Ba3MgGe2 (Ibam)

The starting structure is a calculated one from the Alexandria database (agm005857383).

r2SCAN: meta-GGA DFT (our DFT code), gave the structure
HSE06: hybrid DFT (our DFT code), at the r2SCAN geometry
PBEsol: plane-wave DFT (our DFT code), relaxed for itself
MACE-MPA-0: machine-learned potential, relaxed for itself

Computing times, on virtual CPUs of a shared AMD EPYC server
Method | k-points | One run
r2SCAN (our DFT code) | 5×5×5 | 2.1 min on 1 CPU
r2SCAN (VASP) | 5×5×5 | not given
PBEsol (our DFT code) | 5×5×5 | 68 s on 1 CPU
r2SCAN+D3(BJ) (our DFT code) | 5×5×5 | 56 s on 1 CPU
HISS (our DFT code) | 2×2×2 | 72 s on 1 CPU
HSE06 (our DFT code) | 2×2×2 | 74 s on 1 CPU
MACE-MPA-0 | n/a | under 1 s on 1 CPU
One run is the wall time to compute the 12-atom cell from scratch, at fixed geometry with those k-points, plus any analysis of its bands, orbitals and charges, which differs between methods. Semilocal runs correct the energies, forces and stresses of HISS (our DFT code) and HSE06 (our DFT code) for a coarse k-mesh, and a single run's time leaves them out.

The HSE06 k-mesh is coarse, which can put its gap about 0.1 eV off.

Orthorhombic, Ibam (No. 72), with a = 7.838 Å, b = 15.392 Å, c = 7.003 Å
Mg 4b (0, 1/2, 1/4)
Ge 8j (0.208, 0.3924, 0)
Ba 4a (0, 0, 1/4), 8j (0.313, 0.1807, 0)

Property | Method and value
Band gap (eV) | r2SCAN gives 0.27, HSE06 gives 0.47, PBEsol gives 0.00
Formation energy (eV/atom) | r2SCAN gives −0.569, PBEsol gives −0.494, MACE-MPA-0 gives −0.436
Volume per atom (Å³) | r2SCAN gives 35.21, PBEsol gives 33.58, MACE-MPA-0 gives 36.40
Bulk modulus (GPa) | PBEsol gives 26, MACE-MPA-0 gives 20
Harmonic-mean electron mass (m_e) | HSE06 gives 0.282
Harmonic-mean hole mass (m_e) | HSE06 gives 0.45
Shear modulus (GPa) | PBEsol gives 15, MACE-MPA-0 gives 9
Debye temperature from elasticity (K) | PBEsol gives 180, MACE-MPA-0 gives 142
Highest TO phonon at Γ (cm⁻¹) | PBEsol gives 211, MACE-MPA-0 gives 195

The r2SCAN gap is so narrow that the bands may be crossed or inverted.

At 0 K, PBEsol finds no imaginary vibration at the zone centre.